RbNiP3O9 (R3)

This crystal was built from KNiP3O9 (R3) by replacing K by Rb.

How was it computed?
We optimised the atoms and lattice with plane-wave PBE in Quantum ESPRESSO, keeping the symmetry. We then ran optB86b-vdW+U (VASP; U = 5.3 eV on Ni d) on the result. For comparison we relaxed it with the machine-learned potential MACE-MPA-0.

Computing times, on virtual CPUs of a shared server
Method | k-points | One run
PBE (Quantum ESPRESSO) | 5×5×5 | 3.3 min on 6 CPUs
optB86b-vdW+U (VASP) | 5×5×5 | not given
MACE-MPA-0 | n/a | under 1 s on 1 CPU
One run is the wall time to compute the 14-atom cell from scratch, at fixed geometry with those k-points, plus any analysis of its bands, orbitals and charges, which differs between methods.

The formation energy's elemental references include orthorhombic P. Bulk RbNiP3O9 was computed with parallel spins. At its relaxed geometry under PBE, one antiparallel start ends within 15 meV per magnetic atom, so the true order is left open.

What does the calculation predict?
Band gap (eV): PBE gives 1.54, optB86b-vdW+U gives 4.46
Formation energy (eV/atom): PBE gives −1.996
Spin moment per atom (μB): PBE gives 0.14, optB86b-vdW+U gives 0.14
Volume per atom (Å³): PBE gives 15.81, MACE-MPA-0 gives 15.66
Bulk modulus (GPa): MACE-MPA-0 gives 38

In PBE the valence edge is mainly Ni d; the conduction edge is mainly Ni d. In VASP, PBE gives a band gap of 1.77 eV.

What is known of its stability?
At 0 K, MACE-MPA-0 finds no imaginary vibration at the zone centre.

Where are the atoms?
Trigonal, R3 (No. 146, hexagonal axes), with a = 10.280 Å, c = 7.258 Å
O 9b (0.4774, 0.2240, 0.162), 9b (0.0228, 0.6469, 0.269), 9b (0.1876, 0.1053, 0.164)
P 9b (0.3409, 0.2399, 0.138)
Rb 3a (0, 0, 0.491)
Ni 3a (0, 0, 0.995)

Ni has 6 O at 2.08 Å; P has 4 O at 1.50 to 1.64 Å.